Crystal record: Sn3TeSe5 (P3m1)

Sn3TeSe5 was modelled from Pt3TeSe5 (P3m1; itself made from PtSe2 by substitution) by replacing Pt by Sn.

Method
The geometry is from PBE+D3(BJ) (GPAW, 550 eV cutoff) under symmetry constraints. Values from optB86b-vdW (VASP) follow a separate relaxation.

Computing times, on virtual CPUs of a shared server
Method | k-points | One run
PBE+D3(BJ) (GPAW) | 10×10×3 | 2.6 min on 4 CPUs
optB86b-vdW (VASP) | 10×10×3 | not given
r2SCAN+rVV10 (VASP) | 10×10×3 | not given
One run is the wall time to compute the 9-atom cell from scratch, at fixed geometry with those k-points, plus any analysis of its bands, orbitals and charges, which differs between methods.

The cell's proportions changed by 25% as it relaxed. The density of states is a broadened average over interpolated bands, and can be 20% or more from the value at the Fermi level itself.

Structure
The crystal is trigonal (P3m1). Its primitive cell in extended XYZ format, in Å:
9
Lattice="1.9314 -3.3453 0 -3.8628 0 0 0 0 -18.319" pbc="T T T"
Se 0 -2.23 -13.677
Se 0 -2.23 -7.718
Se -1.931 -1.115 -10.498
Se 0 -2.23 -1.791
Se -1.931 -1.115 -4.546
Te -1.931 -1.115 -16.628
Sn 0 0 -0.206
Sn 0 0 -12.079
Sn 0 0 -6.134

Properties
Method | Formation energy (eV/atom) | Volume per atom (Å³) | Density of states at E_F (states/eV per atom)
PBE+D3(BJ) | −0.318 | 26.30 | 0.18
optB86b-vdW | −0.316 | 27.16 | 0.19

It has no band gap in PBE+D3(BJ), and the states at the Fermi level are mainly Te p, Se p and Sn s.